Relaxed structures: Zr3Ru2Pt

Biaxial strain was applied to Zr3Ru2Pt in the (001) plane. Positive strain is tensile. The atoms and the rest of the lattice relaxed, so that the only stress is the imposed one.

Zr3Ru2Pt (P4/mmm), relaxed in r2SCAN-L (VASP):
{"group": "P4/mmm", "cell": {"a": 3.259, "c": 10.15}, "sites": [["Pt", "1d", 0.5, 0.5, 0.5], ["Ru", "2h", 0.5, 0.5, 0.1631], ["Zr", "1a", 0, 0, 0], ["Zr", "2g", 0, 0, 0.3252]]}

Zr3Ru2Pt (P4/mmm), +1% biaxial strain in the (001) plane, relaxed in r2SCAN (VASP):
{"group": "P4/mmm", "cell": {"a": 3.282, "c": 9.968}, "sites": [["Pt", "1d", 0.5, 0.5, 0.5], ["Ru", "2h", 0.5, 0.5, 0.1644], ["Zr", "1a", 0, 0, 0], ["Zr", "2g", 0, 0, 0.327]]}

Zr3Ru2Pt (P4/mmm), +1% biaxial strain in the (001) plane, relaxed in PBEsol (VASP):
{"group": "P4/mmm", "cell": {"a": 3.253, "c": 9.89}, "sites": [["Pt", "1d", 0.5, 0.5, 0.5], ["Ru", "2h", 0.5, 0.5, 0.1638], ["Zr", "1a", 0, 0, 0], ["Zr", "2g", 0, 0, 0.3266]]}

Zr3Ru2Pt (P4/mmm), +1% biaxial strain in the (001) plane, relaxed in r2SCAN-L (VASP):
{"group": "P4/mmm", "cell": {"a": 3.291, "c": 10.017}, "sites": [["Pt", "1d", 0.5, 0.5, 0.5], ["Ru", "2h", 0.5, 0.5, 0.1641], ["Zr", "1a", 0, 0, 0], ["Zr", "2g", 0, 0, 0.3264]]}

Zr3Ru2Pt (P4/mmm), +2% biaxial strain in the (001) plane, relaxed in r2SCAN (VASP):
{"group": "P4/mmm", "cell": {"a": 3.314, "c": 9.827}, "sites": [["Pt", "1d", 0.5, 0.5, 0.5], ["Ru", "2h", 0.5, 0.5, 0.1654], ["Zr", "1a", 0, 0, 0], ["Zr", "2g", 0, 0, 0.3285]]}

Zr3Ru2Pt (P4/mmm), +2% biaxial strain in the (001) plane, relaxed in PBEsol (VASP):
{"group": "P4/mmm", "cell": {"a": 3.285, "c": 9.748}, "sites": [["Pt", "1d", 0.5, 0.5, 0.5], ["Ru", "2h", 0.5, 0.5, 0.1649], ["Zr", "1a", 0, 0, 0], ["Zr", "2g", 0, 0, 0.3279]]}

Zr3Ru2Pt (P4/mmm), +2% biaxial strain in the (001) plane, relaxed in r2SCAN-L (VASP):
{"group": "P4/mmm", "cell": {"a": 3.324, "c": 9.873}, "sites": [["Pt", "1d", 0.5, 0.5, 0.5], ["Ru", "2h", 0.5, 0.5, 0.1653], ["Zr", "1a", 0, 0, 0], ["Zr", "2g", 0, 0, 0.3279]]}

Zr3Ru2Pt (P4/mmm), +3% biaxial strain in the (001) plane, relaxed in r2SCAN (VASP):
{"group": "P4/mmm", "cell": {"a": 3.347, "c": 9.64}, "sites": [["Pt", "1d", 0.5, 0.5, 0.5], ["Ru", "2h", 0.5, 0.5, 0.167], ["Zr", "1a", 0, 0, 0], ["Zr", "2g", 0, 0, 0.33]]}

Zr3Ru2Pt (P4/mmm), +3% biaxial strain in the (001) plane, relaxed in PBEsol (VASP):
{"group": "P4/mmm", "cell": {"a": 3.317, "c": 9.561}, "sites": [["Pt", "1d", 0.5, 0.5, 0.5], ["Ru", "2h", 0.5, 0.5, 0.1664], ["Zr", "1a", 0, 0, 0], ["Zr", "2g", 0, 0, 0.3293]]}

Zr3Ru2Pt (P4/mmm), +3% biaxial strain in the (001) plane, relaxed in r2SCAN-L (VASP):
{"group": "P4/mmm", "cell": {"a": 3.356, "c": 9.695}, "sites": [["Pt", "1d", 0.5, 0.5, 0.5], ["Ru", "2h", 0.5, 0.5, 0.1666], ["Zr", "1a", 0, 0, 0], ["Zr", "2g", 0, 0, 0.3293]]}

Zr3Ru2Pt (P4/mmm), +3% biaxial strain in the (001) plane, other dimensions held, relaxed in r2SCAN (VASP):
{"group": "P4/mmm", "cell": {"a": 3.347, "c": 10.106}, "sites": [["Pt", "1d", 0.5, 0.5, 0.5], ["Ru", "2h", 0.5, 0.5, 0.1647], ["Zr", "1a", 0, 0, 0], ["Zr", "2g", 0, 0, 0.3274]]}

Zr3Ru2Pt (P4/mmm), +3% biaxial strain in the (001) plane, other dimensions held, relaxed in PBEsol (VASP):
{"group": "P4/mmm", "cell": {"a": 3.317, "c": 10.029}, "sites": [["Pt", "1d", 0.5, 0.5, 0.5], ["Ru", "2h", 0.5, 0.5, 0.1643], ["Zr", "1a", 0, 0, 0], ["Zr", "2g", 0, 0, 0.3267]]}

Zr3Ru2Pt (P4/mmm), +3% biaxial strain in the (001) plane, other dimensions held, relaxed in r2SCAN-L (VASP):
{"group": "P4/mmm", "cell": {"a": 3.356, "c": 10.151}, "sites": [["Pt", "1d", 0.5, 0.5, 0.5], ["Ru", "2h", 0.5, 0.5, 0.1645], ["Zr", "1a", 0, 0, 0], ["Zr", "2g", 0, 0, 0.3266]]}
